Trigonal In4P2AsSb from first principles

The starting structure is that of In2PAs (R3m), with 1/2 of the As replaced by Sb in one ordered arrangement.

Method
We optimised the atoms and lattice with plane-wave PBEsol in our DFT code, keeping the symmetry. For comparison we relaxed it with r2SCAN+D3(BJ)-ATM+SOC (our DFT code), the machine-learned potential MACE-MPA-0+D3(BJ) and PBE (VASP).

Computing times, on virtual CPUs of a shared Intel Xeon (Granite Rapids) server
Method | k-points | One run
PBEsol (our DFT code) | 6×6×6 | 1.8 min on 1 CPU
PBE (VASP) | 6×6×6 | not given
r2SCAN+D3(BJ)-ATM+SOC (our DFT code) | 6×6×6 | 2.2 min on 8 CPUs
HSE06 (our DFT code) | 4×4×4 | 4 min on 2 CPUs
MACE-MPA-0+D3(BJ) | n/a | under 1 s on 1 CPU
One run is the wall time to compute the 8-atom cell from scratch, at fixed geometry with those k-points, plus any analysis of its bands, orbitals and charges, which differs between methods.

The formation energy's elemental references include orthorhombic P.

Structure
{"space_group": "R3m (No. 160, hexagonal axes)", "abc_angstrom": [4.303, 4.303, 42.325], "angles": [90, 90, 120], "sites": [["P", "3a", 0, 0, 0.3153], ["P", "3a", 0, 0, 0.8102], ["As", "3a", 0, 0, 0.0624], ["In", "3a", 0, 0, 0.495], ["In", "3a", 0, 0, 0.2554], ["In", "3a", 0, 0, 0.0001], ["In", "3a", 0, 0, 0.7499], ["Sb", "3a", 0, 0, 0.5616]]}

Properties
Method | Formation energy (eV/atom) | Volume per atom (Å³) | Highest TO phonon at Γ (cm⁻¹)
PBEsol | −0.131 | 28.27 | 309
r2SCAN+D3(BJ)-ATM+SOC | −0.286 | 28.32 | n/a
MACE-MPA-0+D3(BJ) | −0.113 | 28.60 | 317
PBE | −0.166 | 29.63 | n/a

It has no band gap in PBEsol.

Stability
At 0 K, MACE-MPA-0+D3(BJ) finds no imaginary vibration in a supercell of 32 atoms.